Relaxed structures: WMoS2Te2

In WMoS2Te2, every Mo atom was replaced by Ti or Zr. Each began in the structure of WMoS2Te2, and the atoms and the lattice relaxed within its symmetry.

WTiS2Te2 (P-6m2), relaxed in rVV10:
{"group": "P-6m2", "cell": {"a": 3.36, "c": 13.789}, "sites": [["S", "2g", 0, 0, 0.1115], ["Te", "2i", "2/3", "1/3", 0.3537], ["Ti", "1b", 0, 0, 0.5], ["W", "1e", "2/3", "1/3", 0]]}

WZrS2Te2 (P-6m2), held on the lattice of WMoS2Te2, relaxed in rVV10:
{"group": "P-6m2", "cell": {"a": 3.386, "c": 13.437}, "sites": [["S", "2g", 0, 0, 0.113], ["Te", "2i", "2/3", "1/3", 0.3362], ["W", "1e", "2/3", "1/3", 0], ["Zr", "1b", 0, 0, 0.5]]}
